Hexagonal Ru4GePb from first principles

Ru4GePb was derived from Ru4GeSi (P-6; itself made from Pd2Si by substitution) by replacing Si by Pb.

Method
Structure relaxed by PBE in the program GPAW. Relaxed separately: the machine-learned potential PET-OMat-S.

Computing times, on virtual CPUs of a shared server
Method | k-points | One run
PBE (GPAW) | 6×6×4 | 13 min on 8 CPUs
PET-OMat-S | n/a | under 1 s on 1 CPU
One run is the wall time to compute the 18-atom cell from scratch, at fixed geometry with those k-points, plus any analysis of its bands, orbitals and charges, which differs between methods.

A machine-learned potential finds that this structure, once disturbed, distorts and gains at least 112 meV per atom. The density of states is a broadened average over interpolated bands, and can be 20% or more from the value at the Fermi level itself. The spins were started parallel, and another order may lie lower.

Structure
data_Ru4GePb
_symmetry_space_group_name_H-M 'P-6'
_symmetry_Int_Tables_number 174
_cell_length_a 6.54
_cell_length_b 6.54
_cell_length_c 7.905
_cell_angle_alpha 90
_cell_angle_beta 90
_cell_angle_gamma 120
loop_
_atom_site_label
_atom_site_fract_x
_atom_site_fract_y
_atom_site_fract_z
Pb1 0.6667 0.3333 0.2062
Pb2 0 0 0
Ge1 0.3333 0.6667 0.308
Ge2 0 0 0.5
Ru1 0.032 0.267 0.2706
Ru2 0.0832 0.6019 0
Ru3 0.6277 0.0514 0.5

Properties
Property | PBE | PET-OMat-S
Formation energy (eV/atom) | 0.447 | 0.457
Spin moment per atom (μB) | 0.10 | n/a
Volume per atom (Å³) | 16.27 | 16.33
Density of states within 0.4 eV of E_F (states/eV per atom) | 1.39 | n/a

It has no band gap in PBE, and the states at the Fermi level are mainly Ru d.

Stability
At 0 K, PET-OMat-S finds it unstable, with imaginary vibration at the zone centre (down to 59i cm⁻¹). In PBE it is unstable against its elements.